Computed properties of BaTaNbF6 (P312)

This crystal was derived from BaV2F6 (P-31m) by replacing V by Ta, then replacing 50% of the Ta by Nb in an ordered pattern.

Our DFT code relaxed the cell in HSE06, with our DFT code's soft PAW datasets, plane waves to 420 eV, Gaussian smearing of 0.02 eV. A copy was also relaxed with r2SCAN (our DFT code) and the hybrid HISS+SOC (our DFT code).

Computing times, on virtual CPUs of a shared AMD EPYC server
Method | k-points | One run
HSE06 (our DFT code) | 7×7×4 | 58 s on 4 CPUs
r2SCAN (our DFT code) | 7×7×4 | 48 s on 1 CPU
MS2 (GPAW) | 7×7×4 | not given
HISS+SOC (our DFT code) | 4×4×3 | 5.5 min on 4 CPUs
PBEsol+DMFT (w2dynamics) | 10×10×6 | not given
One run is the wall time to compute the 9-atom cell from scratch, at fixed geometry with those k-points, plus any analysis of its bands, orbitals and charges, which differs between methods. Semilocal runs correct the energies, forces and stresses of HISS+SOC (our DFT code) for a coarse k-mesh, and a single run's time leaves them out. DMFT's k-points and times are for primitive cells, which can have fewer atoms, and one run covers its bands and all the iterations of its loop.

HISS is a doubly range-separated hybrid on PBE, with exact exchange only at middle range.

Property | Method and value
Band gap (eV) | HSE06 gives 0.45, r2SCAN gives 0.36, HISS+SOC gives 0.37
Formation energy (eV/atom) | HSE06 gives −2.822, r2SCAN gives −2.988
Volume per atom (Å³) | HSE06 gives 15.05, r2SCAN gives 15.04, HISS+SOC gives 15.02
Harmonic-mean electron mass (m_e) | r2SCAN gives 0.218, HISS+SOC gives 0.158

In HSE06 the gap is direct. LDA in the program GPAW disagrees on the harmonic-mean electron mass, giving 0.310 m_e. Dynamical mean-field theory (PBEsol+DMFT in w2dynamics; U = 3.1 eV and J = 0.48 eV on Nb d; a static U of 12 eV on F p) describes the paramagnet at 600 K. Such results depend on U and J, and a gap is typically 0.6 eV off. The paramagnet is an insulator, whose states are 48% Nb d just below the gap and 42% just above. It has a gap of about 0.3 eV and no large unscreened d moment.

At 0 K, HSE06 finds no imaginary vibration at the zone centre, though the machine-learned potential PET-MAD-S 1.6 finds it unstable, with imaginary vibration in a supercell of 72 atoms (down to 35i cm⁻¹). Its HSE06 energy of mixing from BaTa2F6 and BaNb2F6 in the P-31m structure is −5 meV/atom.

The crystal is trigonal (P312). Its primitive cell in fractional coordinates:
a, b, c = 4.761, 4.761, 6.9 Å; α, β, γ = 90°, 90°, 120°
F 0.3746 0.0068 0.2686
F 0.6322 0.0068 0.7314
F 0.9932 0.3678 0.2686
F 0.9932 0.6254 0.7314
F 0.6322 0.6254 0.2686
F 0.3746 0.3678 0.7314
Nb 0.3333 0.6667 0.5
Ta 0.6667 0.3333 0.5
Ba 0 0 0